MgZrSe2 (P63/mmc)

The starting structure is a calculated one from the Open Quantum Materials Database.

Method
Structure relaxed by r2SCAN in our DFT code. Also run on that structure: the hybrid HSE06 (our DFT code). Relaxed separately: PBEsol (our DFT code) and the machine-learned potential SevenNet-l3i5+D3(BJ).

Computing times, on virtual CPUs of a shared AMD EPYC server
Method | k-points | One run
r2SCAN (our DFT code) | 7×7×2 | 20 s on 1 CPU
r2SCAN (VASP) | 7×7×2 | not given
PBEsol (our DFT code) | 7×7×2 | 17 s on 1 CPU
r2SCAN+D3(BJ)+SOC (our DFT code) | 7×7×2 | 43 s on 1 CPU
HISS (our DFT code) | 5×5×2 | 32 s on 2 CPUs
HSE06 (our DFT code) | 5×5×2 | 32 s on 2 CPUs
SevenNet-l3i5+D3(BJ) | n/a | under 1 s on 1 CPU
One run is the wall time to compute the 8-atom cell from scratch, at fixed geometry with those k-points, plus any analysis of its bands, orbitals and charges, which differs between methods. Semilocal runs correct the energies, forces and stresses of HISS (our DFT code) and HSE06 (our DFT code) for a coarse k-mesh, and a single run's time leaves them out.

The HSE06 k-mesh is coarse, which can put its gap about 0.1 eV off.

Properties
Property | Method and value
Band gap (eV) | r2SCAN gives 0.51, HSE06 gives 0.67, PBEsol gives 0.31
Formation energy (eV/atom) | r2SCAN gives −1.435, PBEsol gives −1.296, SevenNet-l3i5+D3(BJ) gives −1.263
Volume per atom (Å³) | r2SCAN gives 20.26, PBEsol gives 19.80, SevenNet-l3i5+D3(BJ) gives 20.11
Bulk modulus (GPa) | PBEsol gives 90, SevenNet-l3i5+D3(BJ) gives 91
Harmonic-mean electron mass (m_e) | r2SCAN gives 0.589, HSE06 gives 0.542, PBEsol gives 0.567
Harmonic-mean hole mass (m_e) | PBEsol gives 0.35
Shear modulus (GPa) | PBEsol gives 53, SevenNet-l3i5+D3(BJ) gives 43
Debye temperature from elasticity (K) | PBEsol gives 372, SevenNet-l3i5+D3(BJ) gives 338
Highest TO phonon at Γ (cm⁻¹) | PBEsol gives 338, SevenNet-l3i5+D3(BJ) gives 279

In r2SCAN the gap is indirect; the valence edge is mainly Zr d; the conduction edge is mainly Zr d.

Stability
At 0 K, PBEsol finds no imaginary vibration at the zone centre.

Structure
The crystal is hexagonal (P63/mmc). Its primitive cell in extended XYZ format, in Å:
8
Lattice="3.7382 0 0 -1.8691 3.2374 0 0 0 13.3956" pbc="T T T"
Mg 0 0 0
Mg 0 0 6.698
Se 0 2.158 1.611
Se 1.869 1.079 11.784
Se 1.869 1.079 8.309
Se 0 2.158 5.086
Zr 0 0 3.349
Zr 0 0 10.047